Relaxed structures: K2SnBr6

Biaxial strain was applied to K2SnBr6 in the (110) plane. Positive strain is tensile. The atoms and the rest of the lattice relaxed, so that the only stress is the imposed one.

K2SnBr6 (Fm-3m), -0.5% biaxial strain in the (110) plane, relaxed in PBE:
{"group": "Immm", "cell": {"a": 7.636, "b": 7.706, "c": 10.8}, "sites": [["Br", "4i", 0, 0, 0.2447], ["Br", "8n", 0.2446, 0.243, 0], ["K", "4j", 0, 0.5, 0.2501], ["Sn", "2a", 0, 0, 0]]}

K2SnBr6 (Fm-3m), -1% biaxial strain in the (110) plane, relaxed in PBE:
{"group": "Immm", "cell": {"a": 7.598, "b": 7.739, "c": 10.745}, "sites": [["Br", "4i", 0, 0, 0.2457], ["Br", "8n", 0.2455, 0.2422, 0], ["K", "4j", 0, 0.5, 0.25], ["Sn", "2a", 0, 0, 0]]}

K2SnBr6 (Fm-3m), -1.5% biaxial strain in the (110) plane, relaxed in PBE:
{"group": "Immm", "cell": {"a": 7.56, "b": 7.776, "c": 10.691}, "sites": [["Br", "4i", 0, 0, 0.2468], ["Br", "8n", 0.2464, 0.2413, 0], ["K", "4j", 0, 0.5, 0.2498], ["Sn", "2a", 0, 0, 0]]}

K2SnBr6 (Fm-3m), -1.5% biaxial strain in the (110) plane, other dimensions held, relaxed in PBE:
{"group": "Immm", "cell": {"a": 7.56, "b": 7.675, "c": 10.691}, "sites": [["Br", "4i", 0, 0, 0.2467], ["Br", "8n", 0.2465, 0.2439, 0], ["K", "4j", 0, 0.5, 0.2497], ["Sn", "2a", 0, 0, 0]]}
